Computed properties of Mg2CdPr (Fm-3m)

Mg2CdPr was modelled from Mg3Pr (Fm-3m) by replacing 33.3% of the Mg by Cd in an ordered pattern.

PBE: plane-wave DFT (VASP), gave the structure
MACE-MPA-0: machine-learned potential, relaxed for itself
SCAN: meta-GGA DFT (VASP), relaxed for itself

Computing times, on virtual CPUs of a shared server
Method | k-points | One run
PBE (VASP) | 8×8×8 | 1.9 min on 2 CPUs
SCAN (VASP) | 8×8×8 | 12 min on 4 CPUs
MACE-MPA-0 | n/a | under 1 s on 1 CPU
One run is the wall time to compute the 4-atom cell from scratch, at fixed geometry with those k-points, plus any analysis of its bands, orbitals and charges, which differs between methods.

The density of states is a broadened average over interpolated bands, and can be 20% or more from the value at the Fermi level itself. PBE: Without U the 4f levels lie too near the Fermi level. SCAN: Without U the 4f levels lie too near the Fermi level. Bulk Mg2CdPr was computed with parallel spins. At its relaxed geometry under PBE, the lower of two antiparallel starts ends about 100 meV per magnetic atom higher, and no other order was tried.

Property | PBE | MACE-MPA-0 | SCAN
Formation energy (eV/atom) | −0.161 | −0.182 | n/a
Spin moment per atom (μB) | 0.61 | n/a | 0.65
Volume per atom (Å³) | 24.63 | 24.09 | 23.87
Bulk modulus (GPa) | 37 | 42 | n/a
Density of states within 0.4 eV of E_F (states/eV per atom) | 1.73 | n/a | 1.33

It has no band gap in PBE, and the states at the Fermi level are mainly Pr f. All-electron PBEsol in the program FLEUR disagrees on the density of states within 0.4 eV of E_F, giving 2.40 states/eV per atom.

At 0 K, MACE-MPA-0 finds no imaginary vibration in a supercell of 32 atoms. Its PBE energy of mixing from Mg3Pr and Cd3Pr in the Fm-3m structure is −25 meV/atom.

data_Mg2CdPr
_symmetry_space_group_name_H-M 'Fm-3m'
_symmetry_Int_Tables_number 225
_cell_length_a 7.332
_cell_length_b 7.332
_cell_length_c 7.332
_cell_angle_alpha 90
_cell_angle_beta 90
_cell_angle_gamma 90
loop_
_atom_site_label
_atom_site_fract_x
_atom_site_fract_y
_atom_site_fract_z
Cd1 0 0 0.5
Mg1 0.25 0.25 0.25
Pr1 0 0 0